Orthorhombic ScGaAl3As5 from first principles

ScGaAl3As5 was built from InGaAl3P5 (Imm2; itself made from AlP by substitution) by replacing P by As, then replacing In by Sc.

We optimised the atoms and lattice with plane-wave r2SCAN in our DFT code, keeping the symmetry. We then ran the hybrid HSE06 (VASP) on the result. For comparison we relaxed it with PBEsol (our DFT code) and the machine-learned potential SevenNet-0.

Computing times, on virtual CPUs of a shared AMD EPYC server
Method | k-points | One run
r2SCAN (our DFT code) | 6×6×6 | 80 s on 1 CPU
PBEsol (our DFT code) | 6×6×6 | 50 s on 1 CPU
r2SCAN+rVV10 (our DFT code) | 6×6×6 | 52 s on 1 CPU
B1WC (VASP) | 3×3×3 | not given
HSE06 (VASP) | 3×3×3 | not given
SevenNet-0 | n/a | under 1 s on 1 CPU
One run is the wall time to compute the 10-atom cell from scratch, at fixed geometry with those k-points, plus any analysis of its bands, orbitals and charges, which differs between methods.

The crystal is orthorhombic (Imm2). Its primitive cell in POSCAR format:
ScGaAl3As5
1.0
0 4.0496 0
4.0497 0 0
-2.0248 2.0248 -14.5816
Al As Ga Sc
3 5 1 1
Direct
0.9947 0.0053 0.0105
0.8019 0.1981 0.3962
0.2052 0.7948 0.5896
0.9465 0.5535 0.107
0.3499 0.1501 0.3002
0.7537 0.7463 0.4926
0.157 0.343 0.6861
0.543 0.957 0.9141
0.3982 0.6018 0.2036
0.6 0.4 0.8001

Sc has 4 As at 2.62 Å; Al has 4 As at 2.46 to 2.47 Å; Ga has 4 As at 2.47 Å.

At 0 K, r2SCAN finds no imaginary vibration at the zone centre.

Property | r2SCAN | HSE06 | PBEsol | SevenNet-0
Band gap (eV) | 1.45 | 1.86 | 1.07 | n/a
Formation energy (eV/atom) | −0.662 | n/a | −0.460 | −0.548
Volume per atom (Å³) | 23.91 | n/a | 23.75 | 24.48
Mean static permittivity | 11.6 | n/a | n/a | n/a
Bulk modulus (GPa) | n/a | n/a | 68 | 65
Harmonic-mean hole mass (m_e) | 0.50 | n/a | 0.46 | n/a

In r2SCAN the gap is nearly direct; the valence edge is mainly As p; the conduction edge is mainly Sc d. The tight-binding model GFN1-xTB has no result, as its cell changes shape by over a third as it relaxes.